Relaxed structures: Hf3ZrSSe7

In Hf3ZrSSe7, one Se atom in 21 (site 7 of 7) was replaced by Sb, Te or Bi. All runs used one cell of 36 atoms, in which the atoms and the lattice relaxed.

Hf3ZrSSe7 (P3m1), relaxed in r2SCAN+D3(BJ):
{"group": "P3m1", "cell": {"a": 3.744, "c": 24.64}, "sites": [["Hf", "1a", 0, 0, 0.2525], ["Hf", "1a", 0, 0, 0.4952], ["Hf", "1a", 0, 0, 0.7486], ["S", "1c", "2/3", "1/3", 0.4401], ["Se", "1b", "1/3", "2/3", 0.0649], ["Se", "1b", "1/3", "2/3", 0.3159], ["Se", "1b", "1/3", "2/3", 0.5595], ["Se", "1b", "1/3", "2/3", 0.8119], ["Se", "1c", "2/3", "1/3", 0.1892], ["Se", "1c", "2/3", "1/3", 0.6853], ["Se", "1c", "2/3", "1/3", 0.9362], ["Zr", "1a", 0, 0, 0.0006]]}

Hf3ZrSSe7 (P3m1), relaxed in rVV10:
{"group": "P3m1", "cell": {"a": 3.784, "c": 24.61}, "sites": [["Hf", "1a", 0, 0, 0.2529], ["Hf", "1a", 0, 0, 0.4949], ["Hf", "1a", 0, 0, 0.7483], ["S", "1b", "1/3", "2/3", 0.4391], ["Se", "1b", "1/3", "2/3", 0.1882], ["Se", "1b", "1/3", "2/3", 0.6836], ["Se", "1b", "1/3", "2/3", 0.935], ["Se", "1c", "2/3", "1/3", 0.0662], ["Se", "1c", "2/3", "1/3", 0.3175], ["Se", "1c", "2/3", "1/3", 0.5607], ["Se", "1c", "2/3", "1/3", 0.813], ["Zr", "1a", 0, 0, 0.0006]]}

Sb substituting for Se (site 7 of 7) in Hf3ZrSSe7 (P3m1), 1 in 21, relaxed in r2SCAN+D3(BJ):
{"group": "P31m", "cell": {"a": 6.483, "c": 24.582}, "sites": [["Hf", "3c", 0, 0.6632, 0.2542], ["Hf", "3c", 0, 0.6667, 0.4955], ["Hf", "3c", 0, 0.6667, 0.7488], ["S", "1a", 0, 0, 0.4403], ["S", "2b", "1/3", "2/3", 0.4403], ["Sb", "1a", 0, 0, 0.1776], ["Se", "1a", 0, 0, 0.6854], ["Se", "1a", 0, 0, 0.9356], ["Se", "2b", "1/3", "2/3", 0.1895], ["Se", "2b", "1/3", "2/3", 0.6854], ["Se", "2b", "1/3", "2/3", 0.9357], ["Se", "3c", 0, 0.3309, 0.3173], ["Se", "3c", 0, 0.3316, 0.0649], ["Se", "3c", 0, 0.3333, 0.5599], ["Se", "3c", 0, 0.3334, 0.8123], ["Zr", "3c", 0, 0.6666, 0.0001]]}

Sb substituting for Se (site 7 of 7) in Hf3ZrSSe7 (P3m1), 1 in 21, relaxed in rVV10:
{"group": "P31m", "cell": {"a": 6.553, "c": 24.637}, "sites": [["Hf", "3c", 0, 0.3333, 0.2517], ["Hf", "3c", 0, 0.3333, 0.5045], ["Hf", "3c", 0, 0.3367, 0.7448], ["S", "1a", 0, 0, 0.5601], ["S", "2b", "1/3", "2/3", 0.5601], ["Sb", "1a", 0, 0, 0.8228], ["Se", "1a", 0, 0, 0.0661], ["Se", "1a", 0, 0, 0.3163], ["Se", "2b", "1/3", "2/3", 0.066], ["Se", "2b", "1/3", "2/3", 0.3164], ["Se", "2b", "1/3", "2/3", 0.8109], ["Se", "3c", 0, 0.6666, 0.1871], ["Se", "3c", 0, 0.6667, 0.4387], ["Se", "3c", 0, 0.6683, 0.9347], ["Se", "3c", 0, 0.6685, 0.6805], ["Zr", "3c", 0, 0.3335, 0.0005]]}

Te substituting for Se (site 7 of 7) in Hf3ZrSSe7 (P3m1), 1 in 21, relaxed in r2SCAN+D3(BJ):
{"group": "P31m", "cell": {"a": 6.5, "c": 24.786}, "sites": [["Hf", "3c", 0, 0.3333, 0.7479], ["Hf", "3c", 0, 0.3334, 0.4964], ["Hf", "3c", 0, 0.3382, 0.2563], ["S", "1a", 0, 0, 0.4418], ["S", "2b", "1/3", "2/3", 0.4417], ["Se", "1a", 0, 0, 0.6852], ["Se", "1a", 0, 0, 0.9342], ["Se", "2b", "1/3", "2/3", 0.193], ["Se", "2b", "1/3", "2/3", 0.6852], ["Se", "2b", "1/3", "2/3", 0.9342], ["Se", "3c", 0, 0.6658, 0.0618], ["Se", "3c", 0, 0.6667, 0.5601], ["Se", "3c", 0, 0.6667, 0.8107], ["Se", "3c", 0, 0.6702, 0.3185], ["Te", "1a", 0, 0, 0.1819], ["Zr", "3c", 0, 0.3332, 0.9979]]}

Te substituting for Se (site 7 of 7) in Hf3ZrSSe7 (P3m1), 1 in 21, relaxed in rVV10:
{"group": "P31m", "cell": {"a": 6.571, "c": 24.767}, "sites": [["Hf", "3c", 0, 0.3333, 0.7476], ["Hf", "3c", 0, 0.3334, 0.4961], ["Hf", "3c", 0, 0.3383, 0.2566], ["S", "1a", 0, 0, 0.4409], ["S", "2b", "1/3", "2/3", 0.4408], ["Se", "1a", 0, 0, 0.6835], ["Se", "1a", 0, 0, 0.933], ["Se", "2b", "1/3", "2/3", 0.1918], ["Se", "2b", "1/3", "2/3", 0.6835], ["Se", "2b", "1/3", "2/3", 0.933], ["Se", "3c", 0, 0.6656, 0.0631], ["Se", "3c", 0, 0.6667, 0.5613], ["Se", "3c", 0, 0.6667, 0.8117], ["Se", "3c", 0, 0.6702, 0.3201], ["Te", "1a", 0, 0, 0.1809], ["Zr", "3c", 0, 0.3332, 0.998]]}

Bi substituting for Se (site 7 of 7) in Hf3ZrSSe7 (P3m1), 1 in 21, relaxed in r2SCAN+D3(BJ):
{"group": "P31m", "cell": {"a": 6.474, "c": 24.879}, "sites": [["Bi", "1a", 0, 0, 0.825], ["Hf", "3c", 0, 0.3333, 0.252], ["Hf", "3c", 0, 0.3333, 0.5029], ["Hf", "3c", 0, 0.3375, 0.7423], ["S", "1a", 0, 0, 0.5576], ["S", "2b", "1/3", "2/3", 0.5576], ["Se", "1a", 0, 0, 0.0665], ["Se", "1a", 0, 0, 0.3148], ["Se", "2b", "1/3", "2/3", 0.0666], ["Se", "2b", "1/3", "2/3", 0.3148], ["Se", "2b", "1/3", "2/3", 0.8078], ["Se", "3c", 0, 0.6667, 0.1892], ["Se", "3c", 0, 0.6667, 0.4392], ["Se", "3c", 0, 0.6668, 0.9387], ["Se", "3c", 0, 0.6685, 0.6803], ["Zr", "3c", 0, 0.3334, 0.0028]]}

Bi substituting for Se (site 7 of 7) in Hf3ZrSSe7 (P3m1), 1 in 21, relaxed in rVV10:
{"group": "P31m", "cell": {"a": 6.544, "c": 24.893}, "sites": [["Bi", "1a", 0, 0, 0.826], ["Hf", "3c", 0, 0.3333, 0.2524], ["Hf", "3c", 0, 0.3333, 0.5031], ["Hf", "3c", 0, 0.3381, 0.7417], ["S", "1a", 0, 0, 0.5584], ["S", "2b", "1/3", "2/3", 0.5584], ["Se", "1a", 0, 0, 0.0678], ["Se", "1a", 0, 0, 0.3165], ["Se", "2b", "1/3", "2/3", 0.0679], ["Se", "2b", "1/3", "2/3", 0.3165], ["Se", "2b", "1/3", "2/3", 0.8086], ["Se", "3c", 0, 0.6667, 0.438], ["Se", "3c", 0, 0.6667, 0.1883], ["Se", "3c", 0, 0.6669, 0.9377], ["Se", "3c", 0, 0.6684, 0.6785], ["Zr", "3c", 0, 0.3334, 0.003]]}
